Computed properties of Pb2Cd3S3Se2 (R3m)

Pb2Cd3S3Se2 was derived from Mg2Cd3S3Se2 (R3m; itself made from CdS by substitution) by replacing Mg by Pb.

Method
VASP relaxed the cell in HSE06, with PBE PAW potentials (S, Se, Cd, Pb_d), a 450 eV cutoff, Gaussian smearing of 0.02 eV, 25% exact exchange screened at 0.2 1/Å, and energies, forces and stresses corrected to twice the k-points along each axis by r2SCAN's change. A copy was also relaxed with r2SCAN (VASP).

Computing times, on virtual CPUs of a shared Intel Xeon server
Method | k-points | One run
HSE06 (VASP) | 3×3×3 | 6.1 min on 12 CPUs
r2SCAN (VASP) | 7×7×7 | 5.6 min on 8 CPUs
TPSS (VASP) | 7×7×7 | 30 min on 2 CPUs
One run is the wall time to compute the 10-atom cell from scratch, at fixed geometry with those k-points, plus any analysis of its bands, orbitals and charges, which differs between methods. Semilocal runs correct the energies, forces and stresses of HSE06 (VASP) for a coarse k-mesh, and a single run's time leaves them out.

A machine-learned potential finds that this structure, once disturbed, distorts and gains at least 60 meV per atom. Spin-orbit coupling is left out of the properties listed below, though the crystal holds Pb. The formation energy's elemental references include the S8 molecule. The HSE06 k-mesh is coarse, which can put its gap about 0.1 eV off.

Structure
The crystal is trigonal (R3m). Its primitive cell in extended XYZ format, in Å:
10
Lattice="-4.3042 0 0 2.1521 -3.7276 0 2.1521 1.2425 19.0934" pbc="T T T"
Pb 0 -2.485 7.942
Pb -2.152 -1.243 3.63
S 2.152 -1.243 12.499
S 0 0 9.207
S 0 -2.485 4.927
Se 0 -2.485 15.968
Se -2.152 -1.243 0.489
Cd 0 -2.485 18.667
Cd 2.152 -1.243 15.097
Cd 0 0 11.815

Stability
At 0 K, the machine-learned potential PET-OMat-S finds a vibration that is very soft or unstable.

Properties
Band gap (eV): HSE06 gives 1.68, r2SCAN gives 1.23
Formation energy (eV/atom): HSE06 gives −0.579, r2SCAN gives −0.627
Volume per atom (Å³): HSE06 gives 30.63, r2SCAN gives 30.50
Harmonic-mean electron mass (m_e): r2SCAN gives 0.681

SOGGA in the program VASP disagrees on the harmonic-mean electron mass, giving 0.208 m_e. PBEsol in the program VASP disagrees on the harmonic-mean electron mass, giving 0.211 m_e.